Crystal record: Pt5Pd4 (Immm)

The starting structure is a calculated one from the Alexandria database (agm005536728).

Method
Structure relaxed by r2SCAN in the program VASP. Relaxed separately: PBEsol (VASP) and the machine-learned potential MACE-MPA-0.

Computing times, on virtual CPUs of a shared Intel Xeon server
Method | k-points | One run
r2SCAN (VASP) | 11×11×11 | 2.5 min on 16 CPUs
PBEsol (VASP) | 11×11×11 | 4.2 min on 4 CPUs
rMS-RPBEl (VASP) | 11×11×11 | 4 min on 6 CPUs
MACE-MPA-0 | n/a | under 1 s on 1 CPU
One run is the wall time to compute the 9-atom cell from scratch, at fixed geometry with those k-points, plus any analysis of its bands, orbitals and charges, which differs between methods.

The density of states is a broadened average over interpolated bands, and can be 20% or more from the value at the Fermi level itself.

Structure
The crystal is orthorhombic (Immm). Its primitive cell in extended XYZ format, in Å:
9
Lattice="2.7777 0 0 -1.3889 4.1742 5.8734 1.3889 -4.1742 5.8734" pbc="T T T"
Pd 1.389 -1.381 5.873
Pd 1.389 1.381 5.873
Pd 0 0 3.932
Pd 0 0 7.814
Pt 0 0 0
Pt 0 2.774 3.91
Pt 2.778 -2.774 7.836
Pt 2.778 -2.774 3.91
Pt 0 2.774 7.836

Properties
Formation energy (eV/atom): r2SCAN gives −0.027, PBEsol gives −0.025, MACE-MPA-0 gives −0.030
Volume per atom (Å³): r2SCAN gives 15.13, PBEsol gives 14.76, MACE-MPA-0 gives 15.52
Bulk modulus (GPa): MACE-MPA-0 gives 209
Density of states at E_F (states/eV per atom): r2SCAN gives 1.89, PBEsol gives 1.93

It has no band gap in r2SCAN, and the states at the Fermi level are mainly Pt d and Pd d. The force field EAM disagrees on the bulk modulus, giving 268 GPa.

Stability
At 0 K, MACE-MPA-0 finds no imaginary vibration in a supercell of 36 atoms.